Relaxed structures from a DFT study of Ge on Ga's site in ZnInGaO4 (R3m)

They can include metastable forms and reference structures, such as a clean host or a free molecule. Learned potentials proposed many of the starting structures, and made any amorphous part.

A periodic cell (Ga8GeIn9O36Zn9, charge +1), relaxed in r2SCAN:
63
Lattice="-4.966 -8.6013 0 4.966 -8.6013 0 -1.6553 -4.7785 8.5883" pbc="T T T"
O -3.31 -9.561 0.547
O 1.654 -6.694 0.547
O 0.014 -15.288 0.563
O -1.642 -12.421 0.563
O 1.657 -12.43 0.63
O 0.001 -9.577 0.563
O 3.311 -9.577 0.563
O -1.67 -6.689 0.572
O -0.011 -3.817 0.572
O 0.001 -17.205 2.507
Ga -0.012 -15.294 2.519
O -1.658 -14.34 2.502
O 1.657 -14.266 2.519
Ga -1.661 -12.438 2.522
Ge 1.654 -12.426 2.53
O -3.308 -11.474 2.507
O 0.062 -11.507 2.509
O 3.249 -11.508 2.517
Ga -3.308 -9.561 2.512
Ga 0.007 -9.549 2.521
Ga 3.305 -9.549 2.518
O -1.651 -8.604 2.507
O 1.657 -8.6 2.506
Ga -1.641 -6.693 2.526
Ga 1.656 -6.692 2.517
O 0.005 -5.739 2.511
Ga 0.008 -3.836 2.526
O 1.65 -12.421 4.417
O -1.659 -18.178 4.458
O -3.31 -15.291 4.471
O 0.014 -15.281 4.458
O -4.98 -12.416 4.467
O -1.638 -12.416 4.463
O -3.307 -9.561 4.462
O -0.001 -9.579 4.463
O -1.67 -6.684 4.467
In 0.002 -17.204 5.516
In -1.654 -14.335 5.539
In -3.309 -11.465 5.541
In -1.658 -8.605 5.541
In 1.653 -8.6 5.537
In -0.001 -5.734 5.548
In 1.653 -14.343 5.564
In -0.013 -11.461 5.579
In 3.315 -11.462 5.564
O -1.644 -16.255 6.595
O -3.309 -13.373 6.603
O 0.006 -13.378 6.604
O -4.963 -10.497 6.606
O -1.668 -10.506 6.618
O 1.656 -10.517 6.605
O -3.323 -7.657 6.607
O -0.006 -7.651 6.603
O -1.67 -4.77 6.604
Zn -1.669 -16.245 8.549
Zn -3.309 -13.383 8.575
Zn 0 -13.385 8.58
Zn -4.962 -10.53 8.555
Zn -1.66 -10.514 8.585
Zn 1.655 -10.516 8.581
Zn -0.001 -7.651 8.574
Zn -3.3 -7.648 8.556
Zn -1.654 -4.784 8.581

A periodic cell (Ga8GeIn9O36Zn9, charge -1), relaxed in r2SCAN:
63
Lattice="-4.966 -8.6013 0 4.966 -8.6013 0 -1.6553 -4.7785 8.5883" pbc="T T T"
O 0.014 -15.289 0.548
O -1.641 -12.423 0.543
O -3.306 -9.565 0.536
O 0.001 -9.573 0.544
O 3.313 -9.578 0.548
O -1.667 -6.694 0.548
O 1.66 -6.695 0.533
O -0.008 -3.819 0.548
O 1.663 -12.429 0.602
O -0.001 -17.203 2.49
Ga -0.011 -15.293 2.508
O -1.661 -14.339 2.492
O 1.658 -14.266 2.494
Ga -1.665 -12.434 2.512
Ge 1.64 -12.415 2.521
O -3.312 -11.474 2.494
O 0.043 -11.494 2.492
O 3.254 -11.506 2.502
Ga -3.308 -9.561 2.504
Ga 0.002 -9.545 2.512
Ga 3.305 -9.549 2.508
O -1.654 -8.6 2.497
O 1.654 -8.598 2.488
Ga -1.647 -6.694 2.513
Ga 1.655 -6.691 2.508
O 0.002 -5.738 2.483
Ga 0.007 -3.832 2.512
O -1.659 -18.176 4.449
O 0.014 -15.281 4.449
O 1.65 -12.424 4.414
O -3.314 -15.291 4.461
O -4.98 -12.419 4.458
O -1.642 -12.416 4.457
O -3.311 -9.559 4.455
O 0 -9.574 4.457
O -1.669 -6.681 4.458
In 0.001 -17.205 5.51
In -1.656 -14.335 5.533
In -3.311 -11.467 5.536
In -1.658 -8.604 5.534
In 1.654 -8.602 5.536
In -0.002 -5.734 5.546
In 1.656 -14.345 5.567
In -0.011 -11.463 5.572
In 3.32 -11.464 5.564
O -1.644 -16.254 6.59
O -3.308 -13.376 6.595
O 0.006 -13.381 6.597
O -4.961 -10.498 6.599
O -1.666 -10.507 6.609
O 1.659 -10.52 6.595
O -3.321 -7.659 6.597
O -0.004 -7.652 6.595
O -1.666 -4.772 6.602
Zn -1.659 -16.246 8.542
Zn -4.961 -10.523 8.543
Zn -3.302 -7.651 8.54
Zn -3.308 -13.385 8.557
Zn 0.001 -13.387 8.566
Zn -1.658 -10.52 8.576
Zn 1.661 -10.514 8.564
Zn 0.002 -7.656 8.559
Zn -1.651 -4.786 8.573

A periodic cell (Ga24GeIn25O100Zn25, charge +1), relaxed in r2SCAN:
175
Lattice="-8.2766 -4.7785 8.5883 0 9.557 8.5883 -8.2766 4.7785 -8.5883" pbc="T T T"
Ga -9.932 3.822 -6.067
Ga -6.621 3.822 -6.067
O -8.276 4.778 -6.074
Ga -8.276 6.69 -6.067
O -9.936 3.821 -4.115
O -6.619 3.821 -4.115
O -8.278 6.694 -4.115
In -8.278 4.779 -3.068
In -13.245 1.91 -3.037
In -9.936 1.911 -3.044
In -6.619 1.911 -3.044
In -3.31 1.911 -3.037
In -11.59 4.776 -3.044
In -4.965 4.776 -3.044
In -9.932 7.649 -3.044
In -6.623 7.649 -3.044
In -8.278 10.515 -3.037
O -11.585 2.869 -1.975
O -8.278 2.878 -1.981
O -4.971 2.87 -1.974
O -9.924 5.729 -1.98
O -6.632 5.729 -1.981
O -8.277 8.598 -1.975
Zn -11.59 2.866 -0.01
Zn -8.277 2.851 -0.038
Zn -4.964 2.866 -0.01
Zn -9.948 5.743 -0.037
Zn -6.608 5.742 -0.037
Zn -8.277 8.604 -0.01
O -13.24 1.913 0.556
O -9.918 1.922 0.572
O -6.637 1.922 0.572
O -3.314 1.913 0.557
O -11.572 4.786 0.571
O -8.276 4.778 0.626
O -4.983 4.786 0.572
O -9.931 7.629 0.571
O -6.624 7.628 0.572
O -8.277 10.509 0.556
Ga -11.588 -0.957 2.525
Ga -8.276 -0.959 2.526
Ga -4.965 -0.957 2.525
O -13.242 0 2.51
O -9.929 0.005 2.507
O -6.623 0.005 2.508
O -3.31 -0.001 2.511
Ga -13.251 1.906 2.525
Ga -9.95 1.907 2.53
Ga -6.604 1.907 2.53
Ga -3.302 1.906 2.525
O -14.898 2.867 2.51
O -11.592 2.864 2.508
O -8.276 2.942 2.514
O -4.961 2.864 2.509
O -1.655 2.867 2.511
Ga -14.899 4.778 2.525
Ga -11.599 4.765 2.53
Ge -8.277 4.778 2.531
Ga -4.954 4.765 2.53
Ga -1.654 4.778 2.525
O -13.236 5.733 2.507
O -9.867 5.696 2.51
O -6.686 5.696 2.513
O -3.316 5.733 2.508
Ga -13.245 7.647 2.526
Ga -3.308 7.647 2.526
Ga -9.926 7.662 2.53
Ga -6.627 7.663 2.53
O -11.583 8.596 2.507
O -8.277 8.607 2.509
O -4.969 8.596 2.507
Ga -11.587 10.513 2.525
Ga -8.277 10.522 2.525
Ga -4.966 10.514 2.525
O -9.932 11.468 2.51
O -6.621 11.468 2.51
O -8.278 4.779 4.415
O -11.587 -0.954 4.476
O -8.278 -0.954 4.476
O -4.968 -0.955 4.477
O -13.242 1.913 4.478
O -9.918 1.921 4.468
O -6.637 1.921 4.468
O -3.313 1.912 4.478
O -14.897 4.78 4.476
O -11.572 4.787 4.468
O -4.983 4.787 4.468
O -1.658 4.78 4.476
O -13.243 7.645 4.476
O -9.933 7.627 4.468
O -6.623 7.628 4.468
O -3.313 7.645 4.476
O -11.588 10.51 4.476
O -8.278 10.511 4.478
O -4.967 10.511 4.476
In -8.277 -2.87 5.549
In -11.588 2.868 5.549
In -4.968 2.867 5.549
In -14.902 8.603 5.549
In -8.278 8.6 5.548
In -1.653 8.603 5.549
In -9.932 -0.005 5.55
In -6.623 -0.006 5.551
In -8.278 2.853 5.571
In -13.248 5.738 5.55
In -9.945 5.741 5.574
In -6.611 5.741 5.572
In -3.307 5.738 5.551
In -11.594 8.603 5.55
In -4.962 8.604 5.55
O -9.933 -1.912 6.609
O -6.622 -1.912 6.609
O -8.278 0.949 6.614
O -11.586 0.96 6.608
O -4.969 0.959 6.608
O -13.239 3.824 6.607
O -9.919 3.831 6.601
O -6.636 3.831 6.601
O -3.316 3.823 6.608
O -14.9 6.691 6.609
O -11.594 6.693 6.615
O -8.278 6.674 6.602
O -4.962 6.693 6.614
O -1.656 6.691 6.609
O -13.245 9.557 6.609
O -9.931 9.553 6.607
O -6.625 9.554 6.607
O -3.311 9.558 6.609
Zn -9.931 -1.913 8.577
Zn -6.623 -1.913 8.577
Zn -11.586 0.956 8.578
Zn -8.277 0.95 8.586
Zn -4.968 0.956 8.578
Zn -13.242 3.824 8.578
Zn -9.931 3.823 8.583
Zn -6.623 3.824 8.582
Zn -3.312 3.824 8.578
Zn -14.9 6.692 8.577
Zn -11.593 6.693 8.587
Zn -8.277 6.689 8.583
Zn -4.962 6.693 8.586
Zn -1.655 6.692 8.577
Zn -13.246 9.557 8.577
Zn -9.933 9.555 8.578
Zn -6.621 9.555 8.577
Zn -3.309 9.557 8.577
O -8.277 -2.868 9.143
O -9.938 -0.001 9.145
O -6.617 -0.001 9.145
O -11.589 2.866 9.143
O -8.277 2.865 9.139
O -4.966 2.867 9.143
O -13.248 5.731 9.145
O -9.934 5.735 9.139
O -6.62 5.735 9.139
O -3.308 5.731 9.145
O -14.899 8.602 9.143
O -11.587 8.607 9.145
O -8.277 8.603 9.143
O -4.968 8.607 9.145
O -1.655 8.602 9.143
O -8.276 0.954 11.093
Ga -8.276 2.867 11.114
O -9.932 3.822 11.091
O -6.62 3.822 11.092
Ga -9.932 5.734 11.114
Ga -6.621 5.734 11.114
O -11.588 6.69 11.092
O -8.276 6.69 11.091
O -4.964 6.69 11.093
O -8.278 2.866 13.063
O -9.934 5.735 13.063
O -6.621 5.735 13.063
O -8.278 4.779 15.197
Zn -8.277 4.779 17.164

A periodic cell (Ga8GeIn9O36Zn9, charge +1), relaxed in HSE06:
63
Lattice="-4.966 -8.6013 0 4.966 -8.6013 0 -1.6553 -4.7785 8.5883" pbc="T T T"
O 0.012 -15.286 0.572
O -1.643 -12.419 0.569
O 1.654 -12.427 0.639
O -3.313 -9.559 0.555
O -0.001 -9.574 0.569
O 3.309 -9.574 0.572
O -1.671 -6.686 0.578
O 1.653 -6.692 0.553
O -0.014 -3.816 0.578
O 0.001 -17.205 2.513
Ga -0.016 -15.293 2.523
O -1.659 -14.34 2.509
O 1.658 -14.253 2.523
Ga -1.662 -12.44 2.525
Ge 1.656 -12.426 2.527
O -3.307 -11.475 2.512
O 0.075 -11.514 2.515
O 3.24 -11.515 2.521
Ga -3.307 -9.561 2.518
Ga 0.009 -9.546 2.525
Ga 3.303 -9.545 2.523
O -1.649 -8.604 2.512
O 1.657 -8.598 2.511
Ga -1.636 -6.694 2.529
Ga 1.656 -6.692 2.523
O 0.007 -5.74 2.515
Ga 0.012 -3.84 2.529
O 1.654 -12.426 4.402
O -1.655 -18.178 4.46
O -3.308 -15.295 4.478
O 0.014 -15.284 4.461
O -4.979 -12.417 4.468
O -1.638 -12.417 4.464
O -3.308 -9.561 4.469
O 0 -9.579 4.464
O -1.669 -6.686 4.468
In 0.003 -17.206 5.517
In -1.655 -14.333 5.537
In -3.309 -11.466 5.538
In -1.658 -8.606 5.538
In 1.653 -8.607 5.536
In -0.001 -5.735 5.546
In 1.654 -14.35 5.559
In -0.012 -11.462 5.569
In 3.32 -11.462 5.56
O -1.646 -16.253 6.586
O -3.311 -13.373 6.592
O 0.011 -13.376 6.589
O -4.964 -10.5 6.6
O -1.665 -10.508 6.605
O 1.657 -10.527 6.59
O -3.323 -7.655 6.6
O -0.006 -7.651 6.591
O -1.675 -4.768 6.59
Zn -1.672 -16.241 8.547
Zn -3.313 -13.38 8.573
Zn -0.002 -13.381 8.575
Zn -4.965 -10.529 8.555
Zn -1.661 -10.512 8.58
Zn 1.653 -10.514 8.576
Zn -3.3 -7.644 8.556
Zn -0.003 -7.648 8.573
Zn -1.656 -4.781 8.578

A periodic cell (Ga8GeIn9O36Zn9, net moment 1 μB), relaxed in HSE06:
63
Lattice="-4.966 -8.6013 0 4.966 -8.6013 0 -1.6553 -4.7785 8.5883" pbc="T T T"
O 0.018 -15.286 0.567
O -1.638 -12.42 0.564
O 1.658 -12.427 0.629
O -3.307 -9.559 0.552
O 0.005 -9.574 0.564
O 3.315 -9.575 0.567
O -1.665 -6.686 0.572
O 1.659 -6.692 0.551
O -0.008 -3.817 0.572
O 0.003 -17.203 2.509
Ga -0.009 -15.292 2.522
O -1.655 -14.339 2.504
O 1.662 -14.257 2.518
Ga -1.658 -12.437 2.524
Ge 1.66 -12.424 2.526
O -3.305 -11.474 2.507
O 0.072 -11.509 2.511
O 3.25 -11.51 2.518
Ga -3.303 -9.56 2.518
Ga 0.012 -9.547 2.523
Ga 3.308 -9.547 2.523
O -1.646 -8.601 2.507
O 1.66 -8.597 2.506
Ga -1.634 -6.692 2.528
Ga 1.66 -6.691 2.523
O 0.011 -5.739 2.51
Ga 0.014 -3.837 2.529
O 1.658 -12.425 4.408
O -1.653 -18.176 4.462
O -3.304 -15.294 4.477
O 0.019 -15.282 4.461
O -4.972 -12.419 4.471
O -1.634 -12.418 4.465
O -3.302 -9.56 4.467
O 0.005 -9.577 4.464
O -1.663 -6.686 4.469
In 0.008 -17.205 5.519
In -1.649 -14.332 5.542
In -3.302 -11.465 5.541
In -1.651 -8.607 5.542
In 1.655 -8.606 5.541
In 1.66 -14.348 5.565
In -0.008 -11.461 5.574
In 3.324 -11.463 5.564
In 0.004 -5.736 5.552
O -1.641 -16.254 6.586
O -3.305 -13.374 6.595
O 0.015 -13.376 6.593
O -4.958 -10.5 6.599
O -1.66 -10.508 6.607
O 1.662 -10.525 6.594
O -3.316 -7.656 6.599
O 0 -7.65 6.596
O -1.666 -4.77 6.595
Zn -1.665 -16.242 8.545
Zn -3.307 -13.381 8.573
Zn 0.003 -13.382 8.575
Zn -4.959 -10.528 8.553
Zn -1.656 -10.512 8.58
Zn 1.659 -10.514 8.576
Zn -3.294 -7.644 8.555
Zn 0.002 -7.648 8.574
Zn -1.651 -4.781 8.578

A periodic cell (Ga8GeIn9O36Zn9, charge +1), relaxed in DD-RSH-CAM:
63
Lattice="-4.966 -8.6013 0 4.966 -8.6013 0 -1.6553 -4.7785 8.5883" pbc="T T T"
O 0.013 -15.285 0.584
O -1.643 -12.419 0.581
O -3.313 -9.558 0.568
O 0 -9.574 0.581
O 3.309 -9.575 0.584
O -1.671 -6.685 0.589
O 1.654 -6.692 0.565
O -0.014 -3.816 0.589
O 1.655 -12.426 0.656
O 0 -17.204 2.513
Ga -0.016 -15.292 2.529
O -1.659 -14.34 2.508
O 1.658 -14.246 2.521
Ga -1.661 -12.44 2.53
Ge 1.657 -12.426 2.531
O -3.307 -11.475 2.512
O 0.082 -11.518 2.514
O 3.233 -11.518 2.52
Ga -3.307 -9.561 2.525
Ga 0.01 -9.546 2.53
Ga 3.302 -9.545 2.528
O -1.649 -8.603 2.512
O 1.656 -8.599 2.51
Ga -1.636 -6.693 2.534
Ga 1.656 -6.692 2.527
O 0.007 -5.74 2.513
Ga 0.011 -3.841 2.533
O 1.655 -12.427 4.394
O -1.655 -18.178 4.461
O -3.308 -15.296 4.478
O 0.013 -15.285 4.461
O -4.979 -12.418 4.467
O -1.638 -12.417 4.464
O -3.309 -9.561 4.471
O 0 -9.579 4.464
O -1.67 -6.686 4.468
In 0.002 -17.206 5.511
In 1.654 -14.351 5.549
In -1.656 -14.333 5.528
In -3.31 -11.467 5.529
In 3.321 -11.462 5.549
In -1.658 -8.605 5.53
In 1.653 -8.606 5.528
In -0.001 -5.736 5.536
In -0.013 -11.462 5.558
O -1.647 -16.253 6.578
O -3.312 -13.373 6.582
O 0.012 -13.375 6.577
O -4.965 -10.501 6.591
O -1.664 -10.509 6.593
O 1.656 -10.528 6.578
O -3.322 -7.654 6.591
O -0.006 -7.651 6.581
O -1.676 -4.768 6.578
Zn -1.672 -16.24 8.552
Zn -3.313 -13.38 8.578
Zn -0.002 -13.381 8.578
Zn -4.964 -10.529 8.56
Zn -1.66 -10.512 8.583
Zn 1.653 -10.514 8.579
Zn -3.299 -7.643 8.56
Zn -0.003 -7.647 8.577
Zn -1.656 -4.781 8.582

A periodic cell (Ga8GeIn9O36Zn9, net moment 1 μB), relaxed in DD-RSH-CAM:
63
Lattice="-4.966 -8.6013 0 4.966 -8.6013 0 -1.6553 -4.7785 8.5883" pbc="T T T"
O 0.019 -15.285 0.579
O -1.637 -12.42 0.576
O 1.659 -12.427 0.648
O -3.307 -9.559 0.566
O 0.006 -9.574 0.576
O 3.315 -9.575 0.58
O -1.665 -6.685 0.584
O 1.66 -6.692 0.562
O -0.008 -3.817 0.585
O 0.003 -17.202 2.508
Ga -0.01 -15.291 2.527
O -1.655 -14.339 2.502
O 1.662 -14.249 2.517
Ga -1.657 -12.437 2.529
Ge 1.66 -12.424 2.53
O -3.305 -11.475 2.507
O 0.079 -11.513 2.51
O 3.243 -11.514 2.517
Ga -3.304 -9.56 2.524
Ga 0.012 -9.547 2.528
Ga 3.307 -9.547 2.528
O -1.646 -8.601 2.506
O 1.66 -8.597 2.505
Ga -1.634 -6.692 2.533
Ga 1.66 -6.691 2.527
O 0.011 -5.739 2.508
Ga 0.014 -3.838 2.534
O 1.659 -12.426 4.399
O -1.653 -18.176 4.462
O -3.303 -15.294 4.477
O 0.018 -15.283 4.461
O -4.972 -12.419 4.471
O -1.634 -12.418 4.465
O -3.302 -9.559 4.469
O 0.004 -9.577 4.464
O -1.664 -6.686 4.469
In 0.008 -17.205 5.513
In -1.65 -14.332 5.533
In -3.302 -11.466 5.532
In -1.65 -8.607 5.534
In 1.654 -8.605 5.533
In 0.004 -5.737 5.543
In 1.66 -14.349 5.555
In -0.009 -11.461 5.563
In 3.325 -11.463 5.554
O -1.642 -16.254 6.576
O -3.305 -13.374 6.584
O 0.017 -13.375 6.58
O -4.958 -10.501 6.589
O -1.659 -10.509 6.596
O 1.662 -10.527 6.581
O -3.316 -7.655 6.59
O -0.001 -7.65 6.586
O -1.667 -4.77 6.583
Zn -1.665 -16.241 8.549
Zn -3.307 -13.381 8.577
Zn 0.004 -13.382 8.577
Zn -4.959 -10.528 8.556
Zn -1.655 -10.512 8.583
Zn 1.659 -10.514 8.578
Zn -3.294 -7.644 8.559
Zn 0.003 -7.648 8.578
Zn -1.651 -4.781 8.581
